Computed properties of AuCuGa2TeSe3 (Cm)

AuCuGa2TeSe3 was derived from AuCuIn2Te4 (I-42m) by replacing In by Ga, then replacing 75% of the Te by Se in an ordered pattern.

Method
Structure relaxed by r2SCAN in our DFT code. Relaxed separately: the hybrid HSE06 (VASP) and PBEsol (our DFT code).

Computing times, on virtual CPUs of a shared AMD EPYC server
Method | k-points | One run
r2SCAN (our DFT code) | 5×5×5 | 98 s on 1 CPU
PBEsol (our DFT code) | 5×5×5 | 63 s on 1 CPU
r2SCAN+SOC (our DFT code) | 5×5×5 | 2.7 min on 2 CPUs
HISS (our DFT code) | 3×3×3 | 1.7 min on 1 CPU
HSE06 (VASP) | 3×3×3 | not given
One run is the wall time to compute the 8-atom cell from scratch, at fixed geometry with those k-points, plus any analysis of its bands, orbitals and charges, which differs between methods. Semilocal runs correct the energies, forces and stresses of HISS (our DFT code) and HSE06 (VASP) for a coarse k-mesh, and a single run's time leaves them out.

Spin-orbit coupling is left out of the properties listed below, though the crystal holds Te. The HSE06 k-mesh is coarse, which can put its gap about 0.1 eV off.

Structure
The crystal is monoclinic (Cm). Its primitive cell in POSCAR format:
AuCuGa2TeSe3
1.0
-2.9026 2.9177 5.9183
2.9177 -2.9026 5.9183
2.8375 2.8375 -5.9106
Cu Ga Se Te Au
1 2 3 1 1
Direct
0.0171 0.0171 0.0375
0.2224 0.7458 0.478
0.7458 0.2224 0.478
0.8851 0.3455 0.9828
0.3455 0.8851 0.9828
0.1143 0.1143 0.4921
0.6346 0.6346 0.5234
0.5352 0.5352 0.0256

Stability
At 0 K, r2SCAN finds no imaginary vibration at the zone centre, though the machine-learned potential PET-MAD-S 1.6+D3(BJ) finds a vibration that is very soft or unstable. Its r2SCAN energy of mixing from AuCuGa2Te4 and AuCuGa2Se4 in the I-42m structure is +10 meV/atom.

Properties
Band gap (eV): r2SCAN gives 0.25, HSE06 gives 0.50, PBEsol gives 0.00
Formation energy (eV/atom): r2SCAN gives −0.404, HSE06 gives −0.461, PBEsol gives −0.305
Volume per atom (Å³): r2SCAN gives 24.50, HSE06 gives 24.61, PBEsol gives 24.07
Bulk modulus (GPa): PBEsol gives 64

The r2SCAN gap is so narrow that the bands may be crossed or inverted. The hybrid HISS in our DFT code disagrees on the band gap, giving 0.80 eV.